Monoclinic SiTeBr2 from first principles

The starting structure is that of BiI (C2/m), with Bi replaced by equal parts of Si and Te and I replaced by Br in one ordered arrangement.

We optimised the atoms and lattice with plane-wave rVV10 in our DFT code, keeping the symmetry.

Computing times, on virtual CPUs of a shared Intel Xeon (Granite Rapids) server
Method | k-points | One run
rVV10 (our DFT code) | 11×11×4 | 2.7 min on 2 CPUs
r2SCAN (our DFT code) | 11×11×4 | 2 min on 2 CPUs
One run is the wall time to compute the 8-atom cell from scratch, at fixed geometry with those k-points, plus any analysis of its bands, orbitals and charges, which differs between methods.

A machine-learned potential finds that this structure, once disturbed, distorts and gains at least 172 meV per atom. The density of states is a broadened average over interpolated bands, and can be 20% or more from the value at the Fermi level itself. The orbitals' densities at the program's own Fermi level add up to more than the rVV10 density of states. Two such values in three are over 10% too low, and some by half. The formation energy's elemental references include the Br2 molecule. The geometry comes from the rVV10 functional, which tends to make lattice constants too large, by up to about 3%.

The crystal is monoclinic (C2/m). Its primitive cell in fractional coordinates:
a, b, c = 7.748, 7.748, 9.812 Å; α, β, γ = 114.25°, 114.25°, 25.53°
Si 0.193 0.193 0.012
Si 0.807 0.807 0.988
Br 0.5617 0.5617 0.8702
Br 0.4383 0.4383 0.1298
Br 0.9075 0.9075 0.4406
Br 0.0925 0.0925 0.5594
Te 0.8071 0.8071 0.7297
Te 0.1929 0.1929 0.2703

Formation energy (eV/atom): rVV10 gives −0.220
Volume per atom (Å³): rVV10 gives 28.78
Density of states at E_F (states/eV per atom): rVV10 gives 0.30

It has no band gap in rVV10, and the states at the Fermi level are mainly Te p and Br p. Local-orbital LDA in the program CP2K disagrees on the volume per atom, giving 26.50 Å³.